Relaxed structures: AlVO4

In AlVO4, every V atom was replaced by Nb or Ta. Each began in the structure of AlVO4, and the atoms and the lattice relaxed within its symmetry.

AlVO4 (P2/c), relaxed in r2SCAN (our DFT code):
{"group": "P2/c", "cell": {"a": 4.346, "b": 5.354, "c": 4.693, "beta": 90.03}, "sites": [["Al", "2e", 0, 0.1626, 0.75], ["O", "4g", 0.2325, 0.1203, 0.0881], ["O", "4g", 0.2721, 0.3807, 0.5736], ["V", "2f", 0.5, 0.3229, 0.25]]}

AlVO4 (P2/c), relaxed in MS0 (VASP):
{"group": "P2/c", "cell": {"a": 4.34, "b": 5.34, "c": 4.73, "beta": 90.38}, "sites": [["Al", "2e", 0, 0.1568, 0.75], ["O", "4g", 0.2314, 0.1219, 0.0882], ["O", "4g", 0.272, 0.3806, 0.5766], ["V", "2f", 0.5, 0.3327, 0.25]]}

AlVO4 (P2/c), relaxed in BLYP (SIESTA):
{"group": "P2/c", "cell": {"a": 4.428, "b": 5.474, "c": 4.795, "beta": 90.12}, "sites": [["Al", "2e", 0, 0.164, 0.75], ["O", "4g", 0.2322, 0.1209, 0.0884], ["O", "4g", 0.2734, 0.3799, 0.5728], ["V", "2f", 0.5, 0.323, 0.25]]}

AlNbO4 (P2/c), relaxed in MS0 (VASP):
{"group": "P2/c", "cell": {"a": 4.545, "b": 5.459, "c": 4.856, "beta": 91.95}, "sites": [["Al", "2e", 0, 0.159, 0.75], ["Nb", "2f", 0.5, 0.3076, 0.25], ["O", "4g", 0.2226, 0.1097, 0.43], ["O", "4g", 0.2671, 0.3816, 0.9148]]}

AlNbO4 (P2/c), relaxed in BLYP (SIESTA):
{"group": "P2/c", "cell": {"a": 4.606, "b": 5.586, "c": 4.973, "beta": 91.26}, "sites": [["Al", "2e", 0, 0.1565, 0.75], ["Nb", "2f", 0.5, 0.3154, 0.25], ["O", "4g", 0.2225, 0.1126, 0.4264], ["O", "4g", 0.2679, 0.3791, 0.9148]]}

AlTaO4 (P2/c), relaxed in MS0 (VASP):
{"group": "P2/c", "cell": {"a": 4.528, "b": 5.466, "c": 4.882, "beta": 91.35}, "sites": [["Al", "2e", 0, 0.1547, 0.75], ["O", "4g", 0.2225, 0.1107, 0.4272], ["O", "4g", 0.2668, 0.3805, 0.9125], ["Ta", "2f", 0.5, 0.3155, 0.25]]}

AlTaO4 (P2/c), relaxed in BLYP (SIESTA):
{"group": "P2/c", "cell": {"a": 4.587, "b": 5.581, "c": 4.98, "beta": 90.95}, "sites": [["Al", "2e", 0, 0.1545, 0.75], ["O", "4g", 0.2234, 0.1123, 0.4247], ["O", "4g", 0.2681, 0.3797, 0.9143], ["Ta", "2f", 0.5, 0.3187, 0.25]]}

AlTaO4 (P2/c), held on the lattice of AlVO4, relaxed in r2SCAN (our DFT code):
{"group": "P2/c", "cell": {"a": 4.346, "b": 5.354, "c": 4.693, "beta": 90.03}, "sites": [["Al", "2e", 0, 0.1559, 0.75], ["O", "4g", 0.2269, 0.1017, 0.0677], ["O", "4g", 0.2566, 0.3852, 0.5872], ["Ta", "2f", 0.5, 0.3158, 0.25]]}

AlTaO4 (P2/c), held on the lattice of AlVO4, relaxed in PBEsol (our DFT code):
{"group": "P2/c", "cell": {"a": 4.349, "b": 5.349, "c": 4.695, "beta": 90.09}, "sites": [["Al", "2e", 0, 0.1562, 0.75], ["O", "4g", 0.2277, 0.1009, 0.0674], ["O", "4g", 0.256, 0.3865, 0.5865], ["Ta", "2f", 0.5, 0.3164, 0.25]]}

AlTaO4 (P2/c), held on the lattice of AlVO4, relaxed in MS0 (VASP):
{"group": "P2/c", "cell": {"a": 4.34, "b": 5.341, "c": 4.73, "beta": 90.38}, "sites": [["Al", "2e", 0, 0.1551, 0.75], ["O", "4g", 0.2261, 0.1025, 0.0682], ["O", "4g", 0.2571, 0.3833, 0.5861], ["Ta", "2f", 0.5, 0.3171, 0.25]]}

AlTaO4 (P2/c), held on the lattice of AlVO4, relaxed in BLYP (SIESTA):
{"group": "P2/c", "cell": {"a": 4.428, "b": 5.475, "c": 4.795, "beta": 90.12}, "sites": [["Al", "2e", 0, 0.156, 0.75], ["O", "4g", 0.2261, 0.1048, 0.0705], ["O", "4g", 0.2592, 0.3835, 0.5862], ["Ta", "2f", 0.5, 0.3179, 0.25]]}
